Computed properties of Cd2Zn2Sn3GeO12 (R3)

Cd2Zn2Sn3GeO12 was built from CdZnSn2O6 (R3; itself made from CdSnO3 by substitution) by replacing 25% of the Sn by Ge in an ordered pattern.

We optimised the atoms and lattice with plane-wave PBEsol in VASP, keeping the symmetry. We then ran the hybrid HSE06 (VASP) on the result. For comparison we relaxed it with the machine-learned potential MACE-MPA-0.

Computing times, on virtual CPUs of a shared server
Method | k-points | One run
PBEsol (VASP) | 4×4×4 | 4.5 min on 2 CPUs
SCAN (VASP) | 4×4×4 | 7.7 min on 4 CPUs
HSE06 (VASP) | 2×2×2 | 8.8 min on 4 CPUs
MACE-MPA-0 | n/a | under 1 s on 1 CPU
One run is the wall time to compute the 20-atom cell from scratch, at fixed geometry with those k-points, plus any analysis of its bands, orbitals and charges, which differs between methods.

{"space_group": "R3 (No. 146, hexagonal axes)", "abc_angstrom": [5.333, 5.333, 28.754], "angles": [90, 90, 120], "sites": [["O", "9b", 0.3989, 0.0253, 0.2088], ["O", "9b", 0.0617, 0.3342, 0.0446], ["O", "9b", 0.3332, 0.3575, 0.2901], ["O", "9b", 0.2992, 0.2944, 0.1202], ["Zn", "3a", 0, 0, 0.3175], ["Zn", "3a", 0, 0, 0.8168], ["Cd", "3a", 0, 0, 0.1831], ["Cd", "3a", 0, 0, 0.6879], ["Ge", "3a", 0, 0, 0.0772], ["Sn", "3a", 0, 0, 0.577], ["Sn", "3a", 0, 0, 0.4243], ["Sn", "3a", 0, 0, 0.925]]}

Property | Method and value
Band gap (eV) | PBEsol gives 1.28, HSE06 gives 3.03
Formation energy (eV/atom) | PBEsol gives −1.560, MACE-MPA-0 gives −1.614
Volume per atom (Å³) | PBEsol gives 11.80, MACE-MPA-0 gives 12.29
Bulk modulus (GPa) | MACE-MPA-0 gives 114

In PBEsol the gap is indirect; the valence edge is mainly O p; the conduction edge is mainly O s and Sn s.

At 0 K, MACE-MPA-0 finds no imaginary vibration in a supercell of 80 atoms. Its PBEsol energy of mixing from CdZnSn2O6 and CdZnGe2O6 in the R3 structure is +10 meV/atom.